Crystal record: NiPt3Ag2Cu2Al8 (Fmm2)

This crystal was built from Pt2AgCuAl4 (Pmm2; itself made from CuAl3 by substitution) by replacing 25% of the Pt by Ni in an ordered pattern.

r2SCAN: meta-GGA DFT (VASP), gave the structure
PET-OMat-S: machine-learned potential, relaxed for itself

Computing times, on virtual CPUs of a shared Intel Xeon server
Method | k-points | One run
r2SCAN (VASP) | 6×6×6 | 3.8 min on 16 CPUs
PET-OMat-S | n/a | under 1 s on 1 CPU
One run is the wall time to compute the 16-atom cell from scratch, at fixed geometry with those k-points, plus any analysis of its bands, orbitals and charges, which differs between methods.

The properties listed below are for a state with no moment on Ni. The density of states is a broadened average over interpolated bands, and can be 20% or more from the value at the Fermi level itself.

Formation energy (eV/atom): r2SCAN gives −0.421, PET-OMat-S gives −0.410
Volume per atom (Å³): r2SCAN gives 14.46, PET-OMat-S gives 14.89
Bulk modulus (GPa): PET-OMat-S gives 119
Density of states within 0.4 eV of E_F (states/eV per atom): r2SCAN gives 0.28

It has no band gap in r2SCAN.

At 0 K, PET-OMat-S finds no imaginary vibration in a supercell of 64 atoms. Its r2SCAN energy of mixing from Pt2AgCuAl4 and Ni2AgCuAl4 in the Pmm2 structure is +11 meV/atom.

The crystal is orthorhombic (Fmm2). Its primitive cell in extended XYZ format, in Å:
16
Lattice="-3.8474 3.8636 0 3.8474 3.8636 0 0 -3.8636 -7.7811" pbc="T T T"
Al -1.924 0 -5.587
Al 1.924 0 -5.587
Al -1.94 1.932 -7.58
Al 1.94 1.932 -7.58
Al 0 5.795 -2.108
Al 0 1.932 -2.156
Al 1.924 3.864 -2.064
Al -1.924 3.864 -2.064
Cu 0 3.872 -3.969
Cu 0 -0.009 -3.969
Ag 0 0.056 -0.149
Ag 0 3.808 -0.149
Ni 0 -1.932 -5.867
Pt 0 1.932 -5.912
Pt -1.954 1.932 -3.753
Pt 1.954 1.932 -3.753